Relaxed structures: PdCu

In PdCu, one Cu atom in 16 was replaced by Ti or W. All runs used one cell of 32 atoms, in which the atoms and the lattice relaxed.

Ti substituting for Cu in PdCu (Pm-3m), 1 in 16, relaxed in r2SCAN:
{"group": "Fm-3m", "cell": {"a": 11.946}, "sites": [["Cu", "4b", 0, 0, 0.5], ["Cu", "8c", 0.25, 0.25, 0.25], ["Cu", "24d", 0, 0.25, 0.25], ["Cu", "24e", 0, 0, 0.252], ["Pd", "32f", 0.1244, 0.1244, 0.1244], ["Pd", "32f", 0.1254, 0.1254, 0.3746], ["Ti", "4a", 0, 0, 0]]}

Ti substituting for Cu in PdCu (Pm-3m), 1 in 16, relaxed in PBEsol:
{"group": "Fm-3m", "cell": {"a": 11.875}, "sites": [["Cu", "4b", 0, 0, 0.5], ["Cu", "8c", 0.25, 0.25, 0.25], ["Cu", "24d", 0, 0.25, 0.25], ["Cu", "24e", 0, 0, 0.2516], ["Pd", "32f", 0.1247, 0.1247, 0.1247], ["Pd", "32f", 0.1253, 0.1253, 0.3747], ["Ti", "4a", 0, 0, 0]]}

Ti substituting for Cu in PdCu (Pm-3m), 1 in 16, relaxed in r2SCAN+SOC:
{"group": "Fm-3m", "cell": {"a": 11.946}, "sites": [["Cu", "4b", 0, 0, 0.5], ["Cu", "8c", 0.25, 0.25, 0.25], ["Cu", "24d", 0, 0.25, 0.25], ["Cu", "24e", 0, 0, 0.252], ["Pd", "32f", 0.1244, 0.1244, 0.1244], ["Pd", "32f", 0.1254, 0.1254, 0.3746], ["Ti", "4a", 0, 0, 0]]}

W substituting for Cu in PdCu (Pm-3m), 1 in 16, relaxed in r2SCAN:
{"group": "Fm-3m", "cell": {"a": 11.955}, "sites": [["Cu", "4b", 0, 0, 0.5], ["Cu", "8c", 0.25, 0.25, 0.25], ["Cu", "24d", 0, 0.25, 0.25], ["Cu", "24e", 0, 0, 0.2515], ["Pd", "32f", 0.1245, 0.1245, 0.1245], ["Pd", "32f", 0.1255, 0.1255, 0.3745], ["W", "4a", 0, 0, 0]]}

W substituting for Cu in PdCu (Pm-3m), 1 in 16, relaxed in PBEsol:
{"group": "Fm-3m", "cell": {"a": 11.885}, "sites": [["Cu", "4b", 0, 0, 0.5], ["Cu", "8c", 0.25, 0.25, 0.25], ["Cu", "24d", 0, 0.25, 0.25], ["Cu", "24e", 0, 0, 0.2509], ["Pd", "32f", 0.1249, 0.1249, 0.1249], ["Pd", "32f", 0.1253, 0.1253, 0.3747], ["W", "4a", 0, 0, 0]]}

W substituting for Cu in PdCu (Pm-3m), 1 in 16, relaxed in r2SCAN+SOC:
{"group": "Fm-3m", "cell": {"a": 11.955}, "sites": [["Cu", "4b", 0, 0, 0.5], ["Cu", "8c", 0.25, 0.25, 0.25], ["Cu", "24d", 0, 0.25, 0.25], ["Cu", "24e", 0, 0, 0.2515], ["Pd", "32f", 0.1245, 0.1245, 0.1245], ["Pd", "32f", 0.1255, 0.1255, 0.3745], ["W", "4a", 0, 0, 0]]}
